Relaxed structures: MgZnO2

One point defect at a time was put into MgZnO2: O vacancy (next to 4 Mg and 2 Zn); Zn vacancy (site 1 of 2). The perfect cell has 24 atoms. Its lattice was held, and the atoms relaxed.

A neutral O vacancy (next to 4 Mg and 2 Zn) in MgZnO2 (C2/m), 24-atom cell, relaxed in r2SCAN:
23
Lattice="-2.9983 1.7232 4.888 -2.9983 -1.7232 -4.888 1.4992 -7.7855 -0.0006" pbc="T T T"
O -2.998 -2.565 -3.64
Zn -3 -6.373 -2.722
Zn -1.521 -3.506 -2.421
Mg -2.937 -0.888 -2.371
O -1.493 -6.91 -1.225
O -2.999 -4.267 -1.184
O 0 -4.332 -1.175
O -4.5 -1.7 -1.209
O -1.497 -1.708 -1.181
Mg -4.429 -5.176 -0.089
Mg -1.569 -5.179 -0.087
Zn -2.999 -7.776 0.004
Mg -0.009 -2.565 0.016
Mg -2.989 -2.544 0.012
Zn 0 -7.614 0.143
O -2.998 -6.058 1.219
O -4.497 -3.452 1.174
O -1.5 -3.46 1.179
O -2.998 -0.854 1.264
Zn -2.997 -4.308 2.424
Zn -1.477 -1.771 2.459
Mg -3.057 0.828 2.52
O -1.504 -5.184 3.661

A neutral O vacancy (next to 4 Mg and 2 Zn) in MgZnO2 (C2/m), 24-atom cell, relaxed in PBEsol:
23
Lattice="-3.0013 1.7244 4.8912 -3.0013 -1.7244 -4.8912 1.5007 -7.7924 0" pbc="T T T"
O -3 -2.568 -3.641
Zn -3.003 -6.363 -2.714
Zn -1.521 -3.507 -2.42
Mg -2.943 -0.888 -2.376
O -1.496 -6.917 -1.229
O -3.002 -4.273 -1.191
O 0 -4.336 -1.176
O -4.504 -1.701 -1.209
O -1.498 -1.707 -1.178
Mg -4.436 -5.186 -0.088
Mg -1.568 -5.19 -0.086
Zn -3.002 -7.785 0.004
Mg -0.008 -2.563 0.017
Mg -2.993 -2.544 0.013
Zn 0 -7.626 0.138
O -3.001 -6.065 1.217
O -4.5 -3.456 1.179
O -1.502 -3.464 1.184
O -3.002 -0.856 1.267
Zn -3.001 -4.31 2.423
Zn -1.479 -1.775 2.463
Mg -3.058 0.83 2.518
O -1.504 -5.19 3.66

A neutral Zn vacancy (site 1 of 2) in MgZnO2 (C2/m), 24-atom cell, spin-polarized, relaxed in r2SCAN:
23
Lattice="-2.9983 1.7232 4.888 -2.9983 -1.7232 -4.888 1.4992 -7.7855 -0.0006" pbc="T T T"
O -3.067 -2.633 -3.601
Zn -1.505 -3.418 -2.506
Zn -2.993 -6.091 -2.382
Mg -2.998 -0.862 -2.444
O -1.431 -6.876 -1.288
O -4.499 -1.833 -1.295
O -2.992 -4.345 -1.18
O -0.007 -4.349 -1.197
O -1.499 -1.718 -1.222
Mg -4.476 -5.253 0.009
Mg -1.52 -5.249 0.003
Mg -3.02 -2.532 -0.01
Mg 0.021 -2.536 -0.004
Zn -1.499 0 0
O 0 -6.067 1.222
O -4.504 -3.441 1.18
O -1.492 -3.437 1.197
O -2.997 -5.952 1.294
O -2.927 -0.912 1.289
Zn -3.007 -4.293 2.43
Mg -2.998 0.862 2.444
Zn -1.491 -1.769 2.457
O -1.57 -5.15 3.598

A neutral Zn vacancy (site 1 of 2) in MgZnO2 (C2/m), 24-atom cell, spin-polarized, relaxed in PBEsol:
23
Lattice="-3.0013 1.7244 4.8912 -3.0013 -1.7244 -4.8912 1.5007 -7.7924 0" pbc="T T T"
O -3.074 -2.636 -3.603
Zn -1.504 -3.423 -2.504
Zn -2.998 -6.093 -2.387
Mg -3.001 -0.862 -2.446
O -1.428 -6.88 -1.288
O -4.502 -1.828 -1.289
O -2.991 -4.349 -1.188
O -0.009 -4.341 -1.203
O -1.501 -1.72 -1.221
Mg -4.477 -5.264 0.01
Mg -1.524 -5.259 0.006
Mg -3.027 -2.528 -0.01
Mg 0.023 -2.533 -0.006
Zn -1.501 0 0
O 0.001 -6.072 1.221
O -1.492 -3.451 1.203
O -4.513 -3.444 1.188
O -3.001 -5.964 1.289
O -2.928 -0.911 1.285
Zn -3.007 -4.304 2.426
Mg -3.001 0.862 2.446
Zn -1.495 -1.764 2.465
O -1.574 -5.157 3.606
